Relaxed structures: Si2GeN4

A uniaxial stress strained Si2GeN4 along [010]. Positive strain is tensile. Indices refer to the conventional cell of the ordered crystal (P21/m). On the hexagonal axes of the simpler crystal in which Ge and Si aren't told apart, [010] is of the type <0001>. The atoms and the rest of the lattice relaxed, so that the only stress is the imposed one.

Si2GeN4 (P21/m), -2% uniaxial strain along [010], relaxed in PBEsol:
{"group": "P2_1/m", "cell": {"a": 7.774, "b": 2.906, "c": 7.806, "beta": 119.7}, "sites": [["Ge", "2e", 0.2334, 0.25, 0.8275], ["N", "2e", 0.0383, 0.75, 0.337], ["N", "2e", 0.3068, 0.75, 0.9855], ["N", "2e", 0.3322, 0.25, 0.3048], ["N", "2e", 0.3371, 0.25, 0.6611], ["Si", "2e", 0.1786, 0.25, 0.4084], ["Si", "2e", 0.4083, 0.75, 0.2394]]}
